Relaxed structures: Ba2ZrSnO6

In Ba2ZrSnO6, every Sn atom was replaced by Ge or Hf. Each began in the structure of Ba2ZrSnO6, and the atoms and the lattice relaxed within its symmetry.

Ba2ZrGeO6 (Fm-3m), relaxed in r2SCAN (our DFT code):
{"group": "Fm-3m", "cell": {"a": 8.087}, "sites": [["Ba", "8c", 0.25, 0.25, 0.25], ["Ge", "4b", 0, 0, 0.5], ["O", "24e", 0, 0, 0.2607], ["Zr", "4a", 0, 0, 0]]}

Ba2ZrGeO6 (Fm-3m), relaxed in HSE06 (VASP):
{"group": "Fm-3m", "cell": {"a": 8.065}, "sites": [["Ba", "8c", 0.25, 0.25, 0.25], ["Ge", "4b", 0, 0, 0.5], ["O", "24e", 0, 0, 0.2604], ["Zr", "4a", 0, 0, 0]]}

Ba2ZrGeO6 (Fm-3m), held on the lattice of Ba2ZrSnO6, relaxed in r2SCAN (our DFT code):
{"group": "Fm-3m", "cell": {"a": 8.331}, "sites": [["Ba", "8c", 0.25, 0.25, 0.25], ["Ge", "4b", 0, 0, 0.5], ["O", "24e", 0, 0, 0.2599], ["Zr", "4a", 0, 0, 0]]}

Ba2ZrGeO6 (Fm-3m), held on the lattice of Ba2ZrSnO6, relaxed in HSE06 (VASP):
{"group": "Fm-3m", "cell": {"a": 8.311}, "sites": [["Ba", "8c", 0.25, 0.25, 0.25], ["Ge", "4b", 0, 0, 0.5], ["O", "24e", 0, 0, 0.2597], ["Zr", "4a", 0, 0, 0]]}
